Relaxed structures: Cd2SeTe

In Cd2SeTe, one Te atom in 9 was replaced by P, As or Sb. All runs used one cell of 36 atoms, in which the atoms and the lattice relaxed.

Cd2SeTe (P3m1), relaxed in PBEsol (VASP):
{"group": "P3m1", "cell": {"a": 4.448, "c": 7.277}, "sites": [["Cd", "1a", 0, 0, 0.9853], ["Cd", "1b", "1/3", "2/3", 0.5162], ["Se", "1b", "1/3", "2/3", 0.8785], ["Te", "1a", 0, 0, 0.372]]}

P substituting for Te in Cd2SeTe (P3m1), 1 in 9, relaxed in PBEsol (VASP):
{"group": "R3m", "cell": {"a": 13.203, "c": 21.852}, "sites": [["Cd", "3a", 0, 0, 0.3271], ["Cd", "3a", 0, 0, 0.6762], ["Cd", "3a", 0, 0, 0.9947], ["Cd", "9b", 0.1996, 0.0998, 0.8352], ["Cd", "9b", 0.2211, 0.4422, 0.8382], ["Cd", "9b", 0.2212, 0.1106, 0.5082], ["Cd", "18c", 0.0013, 0.3336, 0.6616], ["P", "3a", 0, 0, 0.7907], ["Se", "9b", 0.2188, 0.1094, 0.6279], ["Se", "9b", 0.2214, 0.1107, 0.9567], ["Se", "9b", 0.2219, 0.4437, 0.9586], ["Te", "3a", 0, 0, 0.1235], ["Te", "3a", 0, 0, 0.4561], ["Te", "18c", 0.0037, 0.3337, 0.4573]]}

As substituting for Te in Cd2SeTe (P3m1), 1 in 9, relaxed in PBEsol (VASP):
{"group": "R3m", "cell": {"a": 13.229, "c": 21.9}, "sites": [["As", "3a", 0, 0, 0.7901], ["Cd", "3a", 0, 0, 0.3272], ["Cd", "3a", 0, 0, 0.672], ["Cd", "3a", 0, 0, 0.995], ["Cd", "9b", 0.2052, 0.1026, 0.8372], ["Cd", "9b", 0.2213, 0.4426, 0.8382], ["Cd", "9b", 0.2215, 0.1108, 0.5073], ["Cd", "18c", 0.0002, 0.334, 0.3284], ["Se", "9b", 0.22, 0.11, 0.6268], ["Se", "9b", 0.2219, 0.4438, 0.9586], ["Se", "9b", 0.222, 0.111, 0.9581], ["Te", "3a", 0, 0, 0.1237], ["Te", "3a", 0, 0, 0.456], ["Te", "18c", 0.0031, 0.3338, 0.4572]]}

Sb substituting for Te in Cd2SeTe (P3m1), 1 in 9, spin-polarized, relaxed in PBEsol (VASP):
{"group": "R3m", "cell": {"a": 13.281, "c": 21.978}, "sites": [["Cd", "3a", 0, 0, 0.3273], ["Cd", "3a", 0, 0, 0.6652], ["Cd", "3a", 0, 0, 0.9955], ["Cd", "9b", 0.2162, 0.1081, 0.8409], ["Cd", "9b", 0.2216, 0.4432, 0.8383], ["Cd", "9b", 0.2222, 0.1111, 0.5053], ["Cd", "18c", 0.0016, 0.3335, 0.3286], ["Sb", "3a", 0, 0, 0.7897], ["Se", "9b", 0.2217, 0.4434, 0.6275], ["Se", "9b", 0.2219, 0.111, 0.6246], ["Se", "9b", 0.222, 0.444, 0.9585], ["Te", "3a", 0, 0, 0.124], ["Te", "3a", 0, 0, 0.4557], ["Te", "18c", 0.0022, 0.334, 0.457]]}
